Relaxed structures: BaSbAs

In BaSbAs, every Sb atom was replaced by P, Sn or Pb. Each began in the structure of BaSbAs, and the atoms and the lattice relaxed within its symmetry.

BaSbAs (P21/m), relaxed in PBEsol (GPAW):
{"group": "P2_1/m", "cell": {"a": 4.569, "b": 4.288, "c": 9.797, "beta": 101.91}, "sites": [["As", "2e", 0.4712, 0.75, 0.931], ["Ba", "2e", 0.0906, 0.75, 0.2022], ["Sb", "2e", 0.2906, 0.25, 0.5097]]}

BaPAs (P21/m), relaxed in PBEsol (GPAW):
{"group": "P2_1/m", "cell": {"a": 4.98, "b": 3.81, "c": 8.404, "beta": 96.98}, "sites": [["As", "2e", 0.456, 0.75, 0.9025], ["Ba", "2e", 0.0785, 0.75, 0.2363], ["P", "2e", 0.3836, 0.25, 0.5281]]}

BaSnAs (started in P21/m), relaxed in PBEsol (GPAW) (doubtful: it relaxed to a cell whose proportions differ from the given one's by over 8%):
{"group": "Cmcm", "cell": {"a": 4.418, "b": 20.097, "c": 4.264}, "sites": [["As", "4c", 0, 0.467, 0.75], ["Ba", "4c", 0, 0.0982, 0.75], ["Sn", "4c", 0, 0.2548, 0.25]]}

BaPbAs (started in P21/m), unstable to distortion according to a learned potential, relaxed in PBEsol (GPAW) (doubtful: it relaxed to a cell whose proportions differ from the given one's by over 8%):
{"group": "Cmcm", "cell": {"a": 4.603, "b": 20.073, "c": 4.244}, "sites": [["As", "4c", 0, 0.466, 0.75], ["Ba", "4c", 0, 0.0947, 0.75], ["Pb", "4c", 0, 0.267, 0.25]]}

BaPbAs (P21/m), held on the lattice of BaSbAs, relaxed in r2SCAN (VASP):
{"group": "P2_1/m", "cell": {"a": 4.66, "b": 4.337, "c": 9.957, "beta": 101.65}, "sites": [["As", "2e", 0.4682, 0.75, 0.9312], ["Ba", "2e", 0.0881, 0.75, 0.1881], ["Pb", "2e", 0.2621, 0.25, 0.52]]}

BaPbAs (P21/m), held on the lattice of BaSbAs, relaxed in PBEsol (GPAW):
{"group": "P2_1/m", "cell": {"a": 4.569, "b": 4.289, "c": 9.798, "beta": 101.9}, "sites": [["As", "2e", 0.4671, 0.75, 0.9291], ["Ba", "2e", 0.0895, 0.75, 0.1892], ["Pb", "2e", 0.2619, 0.25, 0.5203]]}
